Relaxed structures: Ga2Al2PSb3

In Ga2Al2PSb3, every P atom was replaced by N or As. Each began in the structure of Ga2Al2PSb3, and the atoms and the lattice relaxed within its symmetry.

Ga2Al2PSb3 (R3m), relaxed in r2SCAN+SOC (our DFT code):
{"group": "R3m", "cell": {"a": 4.242, "c": 41.538}, "sites": [["Al", "3a", 0, 0, 0.2515], ["Al", "3a", 0, 0, 0.7448], ["Ga", "3a", 0, 0, 0.0049], ["Ga", "3a", 0, 0, 0.4981], ["P", "3a", 0, 0, 0.6878], ["Sb", "3a", 0, 0, 0.1873], ["Sb", "3a", 0, 0, 0.4345], ["Sb", "3a", 0, 0, 0.941]]}

Ga2Al2PSb3 (R3m), relaxed in MS-B86bl (VASP):
{"group": "R3m", "cell": {"a": 4.272, "c": 41.716}, "sites": [["Al", "3a", 0, 0, 0.2514], ["Al", "3a", 0, 0, 0.7448], ["Ga", "3a", 0, 0, 0.0048], ["Ga", "3a", 0, 0, 0.4985], ["P", "3a", 0, 0, 0.6878], ["Sb", "3a", 0, 0, 0.1872], ["Sb", "3a", 0, 0, 0.4347], ["Sb", "3a", 0, 0, 0.9408]]}

Ga2Al2PSb3 (R3m), relaxed in HSE06 (our DFT code):
{"group": "R3m", "cell": {"a": 4.24, "c": 41.537}, "sites": [["Al", "3a", 0, 0, 0.2551], ["Al", "3a", 0, 0, 0.7485], ["Ga", "3a", 0, 0, 0.5019], ["Ga", "3a", 0, 0, 0.9951], ["P", "3a", 0, 0, 0.3121], ["Sb", "3a", 0, 0, 0.0591], ["Sb", "3a", 0, 0, 0.5655], ["Sb", "3a", 0, 0, 0.8127]]}

Ga2Al2NSb3 (R3m), unstable to distortion according to a learned potential, relaxed in PBEsol (our DFT code):
{"group": "R3m", "cell": {"a": 4.093, "c": 40.262}, "sites": [["Al", "3a", 0, 0, 0.2647], ["Al", "3a", 0, 0, 0.7463], ["Ga", "3a", 0, 0, 0.5048], ["Ga", "3a", 0, 0, 0.9879], ["N", "3a", 0, 0, 0.3107], ["Sb", "3a", 0, 0, 0.0539], ["Sb", "3a", 0, 0, 0.5693], ["Sb", "3a", 0, 0, 0.8123]]}

Ga2Al2NSb3 (R3m), unstable to distortion according to a learned potential, relaxed in HSE06 (our DFT code):
{"group": "R3m", "cell": {"a": 4.115, "c": 40.151}, "sites": [["Al", "3a", 0, 0, 0.2539], ["Al", "3a", 0, 0, 0.7357], ["Ga", "3a", 0, 0, 0.0117], ["Ga", "3a", 0, 0, 0.4954], ["N", "3a", 0, 0, 0.6897], ["Sb", "3a", 0, 0, 0.1876], ["Sb", "3a", 0, 0, 0.4304], ["Sb", "3a", 0, 0, 0.9457]]}

Ga2Al2AsSb3 (R3m), relaxed in r2SCAN (our DFT code):
{"group": "R3m", "cell": {"a": 4.278, "c": 41.861}, "sites": [["Al", "3a", 0, 0, 0.2511], ["Al", "3a", 0, 0, 0.7465], ["As", "3a", 0, 0, 0.6877], ["Ga", "3a", 0, 0, 0.0034], ["Ga", "3a", 0, 0, 0.4987], ["Sb", "3a", 0, 0, 0.1873], ["Sb", "3a", 0, 0, 0.4354], ["Sb", "3a", 0, 0, 0.9399]]}

Ga2Al2AsSb3 (R3m), relaxed in r2SCAN+SOC (our DFT code):
{"group": "R3m", "cell": {"a": 4.278, "c": 41.86}, "sites": [["Al", "3a", 0, 0, 0.2511], ["Al", "3a", 0, 0, 0.7465], ["As", "3a", 0, 0, 0.6877], ["Ga", "3a", 0, 0, 0.0034], ["Ga", "3a", 0, 0, 0.4987], ["Sb", "3a", 0, 0, 0.1873], ["Sb", "3a", 0, 0, 0.4354], ["Sb", "3a", 0, 0, 0.9399]]}

Ga2Al2AsSb3 (R3m), relaxed in MS-B86bl (VASP):
{"group": "R3m", "cell": {"a": 4.304, "c": 42.093}, "sites": [["Al", "3a", 0, 0, 0.251], ["Al", "3a", 0, 0, 0.7466], ["As", "3a", 0, 0, 0.6876], ["Ga", "3a", 0, 0, 0.0031], ["Ga", "3a", 0, 0, 0.499], ["Sb", "3a", 0, 0, 0.1873], ["Sb", "3a", 0, 0, 0.4357], ["Sb", "3a", 0, 0, 0.9398]]}

Ga2Al2AsSb3 (R3m), relaxed in HSE06 (our DFT code):
{"group": "R3m", "cell": {"a": 4.277, "c": 41.872}, "sites": [["Al", "3a", 0, 0, 0.2534], ["Al", "3a", 0, 0, 0.749], ["As", "3a", 0, 0, 0.3123], ["Ga", "3a", 0, 0, 0.5013], ["Ga", "3a", 0, 0, 0.9966], ["Sb", "3a", 0, 0, 0.0602], ["Sb", "3a", 0, 0, 0.5646], ["Sb", "3a", 0, 0, 0.8127]]}

Ga2Al2AsSb3 (R3m), held on the lattice of Ga2Al2PSb3, relaxed in r2SCAN (our DFT code):
{"group": "R3m", "cell": {"a": 4.242, "c": 41.538}, "sites": [["Al", "3a", 0, 0, 0.2511], ["Al", "3a", 0, 0, 0.7465], ["As", "3a", 0, 0, 0.6876], ["Ga", "3a", 0, 0, 0.0035], ["Ga", "3a", 0, 0, 0.4987], ["Sb", "3a", 0, 0, 0.1873], ["Sb", "3a", 0, 0, 0.4355], ["Sb", "3a", 0, 0, 0.94]]}

Ga2Al2AsSb3 (R3m), held on the lattice of Ga2Al2PSb3, relaxed in PBEsol (our DFT code):
{"group": "R3m", "cell": {"a": 4.226, "c": 41.428}, "sites": [["Al", "3a", 0, 0, 0.251], ["Al", "3a", 0, 0, 0.7464], ["As", "3a", 0, 0, 0.6874], ["Ga", "3a", 0, 0, 0.0036], ["Ga", "3a", 0, 0, 0.4986], ["Sb", "3a", 0, 0, 0.1873], ["Sb", "3a", 0, 0, 0.4355], ["Sb", "3a", 0, 0, 0.9401]]}

Ga2Al2AsSb3 (R3m), held on the lattice of Ga2Al2PSb3, relaxed in HSE06 (our DFT code):
{"group": "R3m", "cell": {"a": 4.24, "c": 41.537}, "sites": [["Al", "3a", 0, 0, 0.2535], ["Al", "3a", 0, 0, 0.749], ["As", "3a", 0, 0, 0.3124], ["Ga", "3a", 0, 0, 0.5013], ["Ga", "3a", 0, 0, 0.9966], ["Sb", "3a", 0, 0, 0.0601], ["Sb", "3a", 0, 0, 0.5645], ["Sb", "3a", 0, 0, 0.8126]]}
